HfZr2S2Te3Se (P1)

HfZr2S2Te3Se was built from HfZr2S2Se4 (Cm; itself made from ZrSe2 by substitution) by replacing 75% of the Se by Te in an ordered pattern, then rearranging the Se and Te atoms into a pattern of space group P1.

Method
Structure relaxed by r2SCAN+D3(BJ) in our DFT code. Relaxed separately: rVV10 (our DFT code).

Computing times, on virtual CPUs of a shared AMD EPYC server
Method | k-points | One run
r2SCAN+D3(BJ) (our DFT code) | 5×5×4 | 2.4 min on 4 CPUs
r2SCAN+D3(BJ) (GPAW) | 5×5×4 | not given
rVV10 (our DFT code) | 5×5×4 | 2.8 min on 2 CPUs
r2SCAN (our DFT code) | 5×5×4 | 1.8 min on 4 CPUs
HSE06+D3(BJ) (our DFT code) | 5×5×4 | 2.4 min on 16 CPUs
HISS (our DFT code) | 5×5×4 | 2.4 min on 16 CPUs
One run is the wall time to compute the 18-atom cell from scratch, at fixed geometry with those k-points, plus any analysis of its bands, orbitals and charges, which differs between methods.

The formation energy's elemental references include the S8 molecule. The density of states is a broadened average over interpolated bands, and can be 20% or more from the value at the Fermi level itself. A review of the runs doubts the band gap from r2SCAN+D3(BJ) (our DFT code) and r2SCAN (our DFT code), as a threshold in the analysis may have set a very small gap to zero, or decided whether a gap counts as direct.

Structure
The crystal is triclinic (P1). Its primitive cell in POSCAR format:
HfZr2S2Te3Se
1.0
-7.2935 1.8718 -0.0218
0.0484 7.6694 -0.0243
-4.6328 -1.9169 -8.8355
S Te Se Zr Hf
4 6 2 4 2
Direct
0.2287 0.9798 0.1453
0.2237 0.4851 0.1496
0.2215 0.8145 0.4819
0.2222 0.3204 0.4817
0.7376 0.0323 0.8675
0.7345 0.5277 0.8676
0.7272 0.8685 0.2086
0.7322 0.3639 0.2045
0.733 0.694 0.5334
0.2894 0.1297 0.7854
0.7758 0.1841 0.5184
0.2477 0.6403 0.8008
0.0219 0.9913 0.9979
0.0183 0.5 0.9985
0.0238 0.8283 0.3278
0.0284 0.3213 0.3242
0.0155 0.1591 0.6499
0.0186 0.6595 0.657

Stability
In r2SCAN+D3(BJ) another ordering, of space group Cm, lies 3 meV/atom lower.

Properties
Method | Formation energy (eV/atom) | Volume per atom (Å³) | Density of states within 0.4 eV of E_F (states/eV per atom)
r2SCAN+D3(BJ) | −1.395 | 27.49 | 0.17
rVV10 | −1.181 | 27.94 | 0.25

It has no band gap in r2SCAN+D3(BJ).